Relaxed structures: Pt3Sn

Films of Pt3Sn with (0001) faces were cut to different thicknesses. Each has the bulk's composition, and bare surfaces. The in-plane lattice was held at the bulk's, and all atoms relaxed.

Pt3Sn (P63/mmc), relaxed in r2SCAN:
{"group": "P6_3/mmc", "cell": {"a": 5.711, "c": 4.631}, "sites": [["Pt", "6h", 0.1658, 0.3315, 0.25], ["Sn", "2d", "1/3", "2/3", 0.75]]}

Pt3Sn (P63/mmc), relaxed in PBEsol:
{"group": "P6_3/mmc", "cell": {"a": 5.684, "c": 4.609}, "sites": [["Pt", "6h", 0.1654, 0.3308, 0.25], ["Sn", "2d", "1/3", "2/3", 0.75]]}

Pt3Sn (P63/mmc), relaxed in r2SCAN+D3(BJ)+SOC:
{"group": "P6_3/mmc", "cell": {"a": 5.672, "c": 4.621}, "sites": [["Pt", "6h", 0.1656, 0.3312, 0.25], ["Sn", "2d", "1/3", "2/3", 0.75]]}

The (0001) surface of Pt3Sn (P63/mmc), 4.6 Å film, relaxed in r2SCAN:
8
Lattice="5.7112 0 0 -2.8556 4.9461 0 0 0 15.3043" pbc="T T F"
Sn 0 3.297 6.358
Pt 1.46 0.843 6.564
Pt 4.251 0.843 6.564
Pt 2.856 3.26 6.564
Pt 0 1.686 8.74
Pt -1.395 4.103 8.74
Pt 1.395 4.103 8.74
Sn 2.856 1.649 8.946

The (0001) surface of Pt3Sn (P63/mmc), 4.6 Å film, relaxed in PBEsol:
8
Lattice="5.684 0 0 -2.842 4.9225 0 0 0 15.3043" pbc="T T F"
Sn 0 3.282 6.346
Pt 1.453 0.839 6.572
Pt 4.231 0.839 6.572
Pt 2.842 3.245 6.572
Pt 0 1.678 8.732
Pt -1.389 4.084 8.732
Pt 1.389 4.084 8.732
Sn 2.842 1.641 8.958

The (0001) surface of Pt3Sn (P63/mmc), 4.6 Å film, relaxed in r2SCAN+D3(BJ)+SOC:
8
Lattice="5.6723 0 0 -2.8362 4.9124 0 0 0 15.3043" pbc="T T F"
Sn 0 3.275 6.339
Pt 1.448 0.836 6.56
Pt 4.224 0.836 6.56
Pt 2.836 3.24 6.56
Pt 0 1.672 8.745
Pt -1.388 4.076 8.745
Pt 1.388 4.076 8.745
Sn 2.836 1.637 8.966

The (0001) surface of Pt3Sn (P63/mmc), 6.9 Å film, relaxed in r2SCAN:
12
Lattice="5.7112 0 0 -2.8556 4.9461 0 0 0 17.6087" pbc="T T F"
Sn 0 3.297 6.416
Pt 1.443 0.833 6.529
Pt 4.268 0.833 6.529
Pt 2.856 3.28 6.529
Pt 0 1.63 8.804
Sn 2.856 1.649 8.804
Pt -1.444 4.131 8.804
Pt 1.444 4.131 8.804
Pt 1.443 0.833 11.079
Pt 4.268 0.833 11.079
Pt 2.856 3.28 11.079
Sn 0 3.297 11.193

The (0001) surface of Pt3Sn (P63/mmc), 6.9 Å film, relaxed in PBEsol:
12
Lattice="5.684 0 0 -2.842 4.9225 0 0 0 17.6087" pbc="T T F"
Sn 0 3.282 6.417
Pt 1.435 0.828 6.54
Pt 4.249 0.828 6.54
Pt 2.842 3.266 6.54
Pt 0 1.618 8.804
Sn 2.842 1.641 8.804
Pt -1.441 4.113 8.804
Pt 1.441 4.113 8.804
Pt 1.435 0.828 11.069
Pt 4.249 0.828 11.069
Pt 2.842 3.266 11.069
Sn 0 3.282 11.191

The (0001) surface of Pt3Sn (P63/mmc), 6.9 Å film, relaxed in r2SCAN+D3(BJ)+SOC:
12
Lattice="5.6723 0 0 -2.8362 4.9124 0 0 0 17.6087" pbc="T T F"
Sn 0 3.275 6.396
Pt 1.431 0.826 6.524
Pt 4.242 0.826 6.524
Pt 2.836 3.26 6.524
Pt 0 1.623 8.804
Sn 2.836 1.637 8.804
Pt -1.431 4.101 8.804
Pt 1.431 4.101 8.804
Pt 1.431 0.826 11.085
Pt 4.242 0.826 11.085
Pt 2.836 3.26 11.085
Sn 0 3.275 11.213

The (0001) surface of Pt3Sn (P63/mmc), 9.2 Å film, relaxed in r2SCAN:
16
Lattice="5.7112 0 0 -2.8556 4.9461 0 0 0 19.913" pbc="T T F"
Sn 0 3.297 6.394
Pt 1.45 0.837 6.539
Pt 4.262 0.837 6.539
Pt 2.856 3.272 6.539
Pt 0 1.634 8.798
Sn 2.856 1.649 8.825
Pt -1.441 4.129 8.798
Pt 1.441 4.129 8.798
Pt 1.415 0.817 11.115
Pt 4.297 0.817 11.115
Sn 0 3.297 11.088
Pt 2.856 3.313 11.115
Pt 0 1.674 13.374
Pt -1.406 4.109 13.374
Pt 1.406 4.109 13.374
Sn 2.856 1.649 13.519

The (0001) surface of Pt3Sn (P63/mmc), 9.2 Å film, relaxed in PBEsol:
16
Lattice="5.684 0 0 -2.842 4.9225 0 0 0 19.913" pbc="T T F"
Sn 0 3.282 6.401
Pt 1.442 0.833 6.555
Pt 4.242 0.833 6.555
Pt 2.842 3.257 6.555
Pt 0 1.622 8.801
Sn 2.842 1.641 8.835
Pt -1.437 4.111 8.801
Pt 1.437 4.111 8.801
Pt 1.405 0.811 11.112
Pt 4.279 0.811 11.112
Sn 0 3.282 11.078
Pt 2.842 3.3 11.112
Pt 0 1.666 13.358
Pt -1.4 4.09 13.358
Pt 1.4 4.09 13.358
Sn 2.842 1.641 13.512

The (0001) surface of Pt3Sn (P63/mmc), 9.2 Å film, relaxed in r2SCAN+D3(BJ)+SOC:
16
Lattice="5.6723 0 0 -2.8362 4.9124 0 0 0 19.913" pbc="T T F"
Sn 0 3.275 6.373
Pt 1.438 0.83 6.532
Pt 4.235 0.83 6.532
Pt 2.836 3.252 6.532
Pt 0 1.622 8.798
Sn 2.836 1.637 8.823
Pt -1.431 4.101 8.798
Pt 1.431 4.101 8.798
Pt 1.405 0.811 11.115
Pt 4.267 0.811 11.115
Sn 0 3.275 11.09
Pt 2.836 3.29 11.115
Pt 0 1.66 13.381
Pt -1.398 4.082 13.381
Pt 1.398 4.082 13.381
Sn 2.836 1.637 13.54
